Relaxed structures: C6I6

In C6I6, every I atom was replaced by Cl or Br. Each began in the structure of C6I6, and the atoms and the lattice relaxed within its symmetry.

C6Cl6 (P21/c), relaxed in HSE06+D3 (VASP):
{"group": "P2_1/c", "cell": {"a": 8.199, "b": 3.933, "c": 16.801, "beta": 117.09}, "sites": [["C", "4e", 0.056, 0.6288, 0.4389], ["C", "4e", 0.125, 0.0234, 0.0905], ["C", "4e", 0.1809, 0.6062, 0.5294], ["Cl", "4e", 0.1236, 0.7167, 0.8642], ["Cl", "4e", 0.2778, 0.0553, 0.2002], ["Cl", "4e", 0.4004, 0.7369, 0.565]]}

C6Cl6 (P21/c), relaxed in rVV10 (our DFT code):
{"group": "P2_1/c", "cell": {"a": 7.924, "b": 3.739, "c": 16.208, "beta": 116.32}, "sites": [["C", "4e", 0.0617, 0.645, 0.4379], ["C", "4e", 0.1272, 0.0401, 0.0934], ["C", "4e", 0.1888, 0.6069, 0.5315], ["Cl", "4e", 0.1365, 0.6823, 0.8608], ["Cl", "4e", 0.2853, 0.0984, 0.2074], ["Cl", "4e", 0.4195, 0.7438, 0.5699]]}

C6Br6 (P21/c), relaxed in HSE06+D3 (VASP):
{"group": "P2_1/c", "cell": {"a": 8.621, "b": 4.158, "c": 17.311, "beta": 116.75}, "sites": [["Br", "4e", 0.1204, 0.6927, 0.8616], ["Br", "4e", 0.2816, 0.0793, 0.203], ["Br", "4e", 0.4006, 0.7384, 0.5652], ["C", "4e", 0.0517, 0.6333, 0.4411], ["C", "4e", 0.1198, 0.0319, 0.087], ["C", "4e", 0.1714, 0.6018, 0.5282]]}

C6Br6 (P21/c), relaxed in rVV10 (our DFT code):
{"group": "P2_1/c", "cell": {"a": 8.292, "b": 3.934, "c": 16.865, "beta": 116.03}, "sites": [["Br", "4e", 0.1373, 0.6672, 0.8593], ["Br", "4e", 0.2875, 0.1102, 0.2097], ["Br", "4e", 0.4218, 0.7462, 0.0709], ["C", "4e", 0.0588, 0.6457, 0.4411], ["C", "4e", 0.1207, 0.0414, 0.0893], ["C", "4e", 0.1794, 0.6058, 0.5305]]}

C6Br6 (P21/c), held on the lattice of C6I6, relaxed in HSE06+D3 (VASP):
{"group": "P2_1/c", "cell": {"a": 8.973, "b": 4.484, "c": 18.064, "beta": 116.25}, "sites": [["Br", "4e", 0.0914, 0.7207, 0.8579], ["Br", "4e", 0.278, 0.5008, 0.6931], ["Br", "4e", 0.3686, 0.7175, 0.0512], ["C", "4e", 0.0391, 0.6198, 0.4393], ["C", "4e", 0.1185, 0.5011, 0.5826], ["C", "4e", 0.1574, 0.6211, 0.5219]]}

C6Br6 (P21/c), held on the lattice of C6I6, relaxed in rVV10 (our DFT code):
{"group": "P2_1/c", "cell": {"a": 8.804, "b": 4.228, "c": 17.889, "beta": 115.76}, "sites": [["Br", "4e", 0.0938, 0.6984, 0.8538], ["Br", "4e", 0.2887, 0.0119, 0.1962], ["Br", "4e", 0.3814, 0.7046, 0.0504], ["C", "4e", 0.04, 0.6292, 0.4381], ["C", "4e", 0.122, 0.004, 0.0834], ["C", "4e", 0.1618, 0.6255, 0.5215]]}

C6Br6 (P21/c), held on the lattice of C6I6, relaxed in r2SCAN+D3(BJ) (our DFT code):
{"group": "P2_1/c", "cell": {"a": 8.824, "b": 4.288, "c": 17.935, "beta": 115.94}, "sites": [["Br", "4e", 0.0955, 0.7079, 0.8566], ["Br", "4e", 0.2808, 0.5021, 0.695], ["Br", "4e", 0.3753, 0.7003, 0.0519], ["C", "4e", 0.0409, 0.6258, 0.4389], ["C", "4e", 0.1194, 0.5019, 0.5833], ["C", "4e", 0.1601, 0.628, 0.5223]]}
